Relaxed structures: In2Ga2AsSb3

One point defect at a time was put into In2Ga2AsSb3: Ga vacancy (next to 2 As and 2 Sb); As vacancy. The perfect cell has 32 atoms. Its lattice was held, and the atoms relaxed.

A neutral Ga vacancy (next to 2 As and 2 Sb) in In2Ga2AsSb3 (Amm2), 32-atom cell, relaxed in r2SCAN:
{"group": "Imm2", "cell": {"a": 8.822, "b": 17.576, "c": 12.522}, "sites": [["As", "4d", 0, 0.1291, 0.6053], ["As", "4d", 0, 0.3798, 0.6181], ["Ga", "2a", 0, 0, 0.9975], ["Ga", "2b", 0, 0.5, 0.5043], ["Ga", "2b", 0, 0.5, 0.99], ["Ga", "4d", 0, 0.2502, 0.9989], ["Ga", "4d", 0, 0.2546, 0.5163], ["In", "8e", 0.2296, 0.128, 0.7395], ["In", "8e", 0.2391, 0.3813, 0.7502], ["Sb", "4c", 0.2249, 0, 0.3996], ["Sb", "4c", 0.2491, 0, 0.8782], ["Sb", "4d", 0, 0.1247, 0.1184], ["Sb", "4d", 0, 0.3762, 0.1171], ["Sb", "8e", 0.2465, 0.2492, 0.3845]]}

A neutral Ga vacancy (next to 2 As and 2 Sb) in In2Ga2AsSb3 (Amm2), 32-atom cell, relaxed in PBEsol:
{"group": "Imm2", "cell": {"a": 8.789, "b": 17.508, "c": 12.451}, "sites": [["As", "4d", 0, 0.126, 0.5994], ["As", "4d", 0, 0.38, 0.6198], ["Ga", "2a", 0, 0, 0.9976], ["Ga", "2b", 0, 0.5, 0.5047], ["Ga", "2b", 0, 0.5, 0.9868], ["Ga", "4d", 0, 0.25, 0.9992], ["Ga", "4d", 0, 0.2548, 0.5165], ["In", "8e", 0.2272, 0.1277, 0.7378], ["In", "8e", 0.2394, 0.3828, 0.7525], ["Sb", "4c", 0.2164, 0, 0.4052], ["Sb", "4c", 0.2492, 0, 0.8775], ["Sb", "4d", 0, 0.1245, 0.1196], ["Sb", "4d", 0, 0.3768, 0.1165], ["Sb", "8e", 0.2462, 0.2498, 0.3837]]}

A neutral As vacancy in In2Ga2AsSb3 (Amm2), 32-atom cell, relaxed in r2SCAN:
{"group": "Imm2", "cell": {"a": 8.822, "b": 17.576, "c": 12.522}, "sites": [["As", "2b", 0, 0.5, 0.6226], ["As", "4d", 0, 0.261, 0.621], ["Ga", "4d", 0, 0.1265, 0.9964], ["Ga", "4d", 0, 0.1567, 0.4908], ["Ga", "4d", 0, 0.3792, 0.0157], ["Ga", "4d", 0, 0.3826, 0.5032], ["In", "4c", 0.1819, 0, 0.7184], ["In", "4c", 0.2479, 0.5, 0.7479], ["In", "8e", 0.242, 0.2471, 0.751], ["Sb", "2a", 0, 0, 0.1143], ["Sb", "2b", 0, 0.5, 0.1409], ["Sb", "4d", 0, 0.2482, 0.1204], ["Sb", "8e", 0.2444, 0.3748, 0.8898], ["Sb", "8e", 0.2481, 0.1163, 0.879]]}

A neutral As vacancy in In2Ga2AsSb3 (Amm2), 32-atom cell, relaxed in PBEsol:
{"group": "Imm2", "cell": {"a": 8.789, "b": 17.508, "c": 12.451}, "sites": [["As", "2b", 0, 0.5, 0.6228], ["As", "4d", 0, 0.2619, 0.6219], ["Ga", "4d", 0, 0.1265, 0.9947], ["Ga", "4d", 0, 0.154, 0.4952], ["Ga", "4d", 0, 0.3801, 0.0171], ["Ga", "4d", 0, 0.3829, 0.5024], ["In", "4c", 0.1786, 0, 0.7134], ["In", "4c", 0.2484, 0.5, 0.748], ["In", "8e", 0.2425, 0.2476, 0.7518], ["Sb", "2a", 0, 0, 0.1132], ["Sb", "2b", 0, 0.5, 0.1452], ["Sb", "4d", 0, 0.2479, 0.1201], ["Sb", "8e", 0.2445, 0.3752, 0.891], ["Sb", "8e", 0.2484, 0.1148, 0.8767]]}
